Magnetic moments of Pr2Mn5Si4 (Fmmm)

The starting structure is that of Sr2Rh5B4 (Fmmm), with Sr replaced by Pr, Rh replaced by Mn, and B replaced by Si.

VASP relaxed the atoms and the lattice in PBE, with PBE PAW potentials (Si, Mn_pv, Pr_3), a 520 eV cutoff, Gaussian smearing of 0.1 eV and 6×6×6 k-points along the computed cell's own vectors. The spins are collinear and spin–orbit coupling is left out, so no moment has an orbital part. An atom's moment is the part within a sphere round it, so the atoms' moments needn't add up to the cell's. In a test, such moments on V to Ni lay typically 0.2 to 0.4 μB from measured ordered moments. In a test, a search of spin orders like the one below ended with antiparallel spins for three in four known antiferromagnets, and with parallel ones for seven in eight ferromagnets.

Computing times, on virtual CPUs of a shared server
Method | k-points | Work | Runs | Total CPU time
PBE (VASP) | 6×6×6 | 1 cell of 11 atoms, relaxed | 6 | 8.8 h
A total includes any relaxation, mostly from another method's geometry, and further runs for band edges, spin states, other properties or references, whose cells and meshes can differ.

The atoms moved far, or the cell changed much in shape, as it relaxed. So its bonds may not be those of the starting structure. The 4f electrons of Pr are frozen in the core, as in Pr³⁺, so no computed moment includes theirs. By Hund's rules the free ion has 3.2 μB, from spin and orbit together, and a crystal's field can lower that. The PBE formation energy is against the pure elements, each relaxed by the same method, and has no fitted corrections. In a test on known compounds, such values lay typically 0.05 eV per atom from measured enthalpies, and over 0.18 in one case of ten. It doesn't show whether the crystal is stable against other compounds.

The crystal is orthorhombic, Fmmm (No. 69), with a = 5.568 Å, b = 9.606 Å, c = 13.572 Å. These and the sites are of the conventional cell, and the computed one has 11 atoms.

Element | Site | Position | Spin moment in PBE, without the 4f electrons of Pr (μB)
Si | 16m | 0, 0.3529, 0.1343 | −0.09
Mn | 4b | 0, 0, 1/2 | 1.05
Mn | 8e | 1/4, 1/4, 0 | 2.61
Mn | 8f | 1/4, 1/4, 1/4 | 1.60
Pr | 8i | 0, 0, 0.1344 | −0.15

Net spin moment of the 11-atom cell, without the 4f electrons of Pr: PBE gives 8.55 μB
Formation energy: PBE gives −0.373 eV/atom
Volume: PBE gives 16.50 Å³ per atom

In PBE the state given has parallel spins, and no gap or one of under 0.1 eV. Its spins started with sizes of 4 μB on Mn. The crystal was first relaxed from a start with parallel spins, and two other patterns of signs were then tried at that geometry. The first state is the one given. The nearest other had antiparallel spins that cancel, and lay 18 meV per atom of Mn above it. An order that wasn't tried may lie lower. The relaxation kept the symmetry of the atoms and their starting spins. Any distortions of under 0.02 Å were then averaged out.